Relaxed structures: Ni2In3

In Ni2In3, every In atom was replaced by Cu or Sn. Each began in the structure of Ni2In3, and the atoms and the lattice relaxed within its symmetry.

Ni2In3 (P-3m1), relaxed in r2SCAN (VASP):
{"group": "P-3m1", "cell": {"a": 4.383, "c": 5.302}, "sites": [["In", "1a", 0, 0, 0], ["In", "2d", "1/3", "2/3", 0.6467], ["Ni", "2d", "1/3", "2/3", 0.1417]]}

Ni2Cu3 (P-3m1), unstable to distortion according to a learned potential, relaxed in r2SCAN (VASP):
{"group": "P-3m1", "cell": {"a": 3.882, "c": 4.751}, "sites": [["Cu", "1a", 0, 0, 0], ["Cu", "2d", "1/3", "2/3", 0.6366], ["Ni", "2d", "1/3", "2/3", 0.1398]]}

Ni2Cu3 (P-3m1), unstable to distortion according to a learned potential, relaxed in PBEsol (VASP):
{"group": "P-3m1", "cell": {"a": 3.869, "c": 4.735}, "sites": [["Cu", "1a", 0, 0, 0], ["Cu", "2d", "1/3", "2/3", 0.6363], ["Ni", "2d", "1/3", "2/3", 0.1393]]}

Ni2Sn3 (P-3m1), unstable to distortion according to a learned potential, relaxed in PBEsol (VASP):
{"group": "P-3m1", "cell": {"a": 4.261, "c": 5.894}, "sites": [["Ni", "2d", "1/3", "2/3", 0.1876], ["Sn", "1a", 0, 0, 0], ["Sn", "2d", "1/3", "2/3", 0.6567]]}

Ni2Sn3 (P-3m1), held on the lattice of Ni2In3, relaxed in r2SCAN (VASP):
{"group": "P-3m1", "cell": {"a": 4.383, "c": 5.302}, "sites": [["Ni", "2d", "1/3", "2/3", 0.1661], ["Sn", "1a", 0, 0, 0], ["Sn", "2d", "1/3", "2/3", 0.6575]]}

Ni2Sn3 (P-3m1), held on the lattice of Ni2In3, relaxed in PBEsol (VASP):
{"group": "P-3m1", "cell": {"a": 4.357, "c": 5.273}, "sites": [["Ni", "2d", "1/3", "2/3", 0.1619], ["Sn", "1a", 0, 0, 0], ["Sn", "2d", "1/3", "2/3", 0.656]]}
